Computed properties of InGa3Al2P6 (P-4m2)

The starting structure is that of GaAlP2 (P-4m2), with 1/3 of the Al replaced by In in one ordered arrangement.

PBEsol: plane-wave DFT (VASP), gave the structure
G0W0@PBE: many-body GW (VASP), at the PBEsol geometry
PET-OMat-S: machine-learned potential, relaxed for itself

Computing times, on virtual CPUs of a shared server
Method | k-points | One run
PBEsol (VASP) | 6×6×2 | not given
rSCAN (GPAW) | 6×6×2 | 6.1 min on 2 CPUs
PBE0@PBE (GPAW) | 4×4×1 | 76 s on 2 CPUs
G0W0@PBE (VASP) | 3×3×1 | not given
PET-OMat-S | n/a | under 1 s on 1 CPU
One run is the wall time to compute the 12-atom cell from scratch, at fixed geometry with those k-points, plus any analysis of its bands, orbitals and charges, which differs between methods.

The G0W0@PBE gap is rough, as its k-mesh is coarse. The formation energy's elemental references include orthorhombic P.

Property | PBEsol | G0W0@PBE | PET-OMat-S
Band gap (eV) | 1.29 | 1.98 | n/a
Formation energy (eV/atom) | −0.411 | n/a | −0.446
Volume per atom (Å³) | 21.05 | n/a | 21.74
Mean static permittivity | 12.3 | n/a | n/a
Bulk modulus (GPa) | 82 | n/a | 75

In PBEsol the gap is nearly direct; the valence edge is mainly P p; the conduction edge is mainly Ga s, P s and Ga p. The hybrid PBE0@PBE in the program GPAW disagrees on the band gap, giving 2.74 eV.

At 0 K, PBEsol finds no imaginary vibration at the zone centre.

data_InGa3Al2P6
_symmetry_space_group_name_H-M 'P-4m2'
_symmetry_Int_Tables_number 115
_cell_length_a 3.903
_cell_length_b 3.903
_cell_length_c 16.583
_cell_angle_alpha 90
_cell_angle_beta 90
_cell_angle_gamma 90
loop_
_atom_site_label
_atom_site_fract_x
_atom_site_fract_y
_atom_site_fract_z
Al1 0.5 0.5 0.1624
P1 0.5 0 0.2437
P2 0 0.5 0.0812
P3 0 0.5 0.405
Ga1 0 0 0.325
Ga2 0 0 0
In1 0.5 0.5 0.5